Trigonal SrCa7N4H4 from first principles

SrCa7N4H4 was modelled from Sr2NF (Fd-3m) by replacing F by H, then replacing 87.5% of the Sr by Ca in an ordered pattern.

Structure relaxed by r2SCAN in the program VASP. Relaxed separately: the hybrid HSE06 (VASP) and PBEsol (Quantum ESPRESSO).

Computing times, on virtual CPUs of a shared Intel Xeon server
Method | k-points | One run
r2SCAN (VASP) | 4×4×4 | not given
PBEsol (Quantum ESPRESSO) | 4×4×4 | 2.5 min on 4 CPUs
DSH (VASP) | 2×2×2 | not given
HSE06 (VASP) | 2×2×2 | not given
One run is the wall time to compute the 16-atom cell from scratch, at fixed geometry with those k-points, plus any analysis of its bands, orbitals and charges, which differs between methods. One run of DSH (VASP) leaves out the run for its permittivity. Semilocal runs correct the energies, forces and stresses of HSE06 (VASP) for a coarse k-mesh, and a single run's time leaves them out.

The HSE06 k-mesh is coarse, which can put its gap about 0.05 eV off.

The crystal is trigonal (R3m). Its primitive cell in fractional coordinates:
a, b, c = 7.183, 7.213, 7.213 Å; α, β, γ = 60°, 59.86°, 59.86°
N 0.6284 0.6223 0.6223
N 0.1275 0.6242 0.6242
N 0.6284 0.6223 0.1271
N 0.6284 0.1271 0.6223
H 0.1207 0.1332 0.1332
H 0.6365 0.1212 0.1212
H 0.1207 0.1332 0.6129
H 0.1207 0.6129 0.1332
Ca 0.8612 0.8617 0.8617
Ca 0.3912 0.387 0.387
Ca 0.8449 0.385 0.385
Ca 0.8612 0.8617 0.4154
Ca 0.3912 0.387 0.8348
Ca 0.3912 0.8348 0.387
Ca 0.8612 0.4154 0.8617
Sr 0.3864 0.8712 0.8712

Property | r2SCAN | HSE06 | PBEsol
Band gap (eV) | 1.90 | 2.49 | 1.67
Formation energy (eV/atom) | −0.925 | −0.776 | −0.868
Volume per atom (Å³) | 16.48 | 16.44 | 15.96
Bulk modulus (GPa) | 57 | n/a | 57
Harmonic-mean electron mass (m_e) | 2.006 | 1.522 | n/a
Shear modulus (GPa) | 41 | n/a | 41

In r2SCAN the valence edge is mainly N p.

At 0 K, PBEsol in the program VASP finds no imaginary vibration at the zone centre. Its r2SCAN energy of mixing from Sr2NH and Ca2NH in the Fd-3m structure is +8 meV/atom.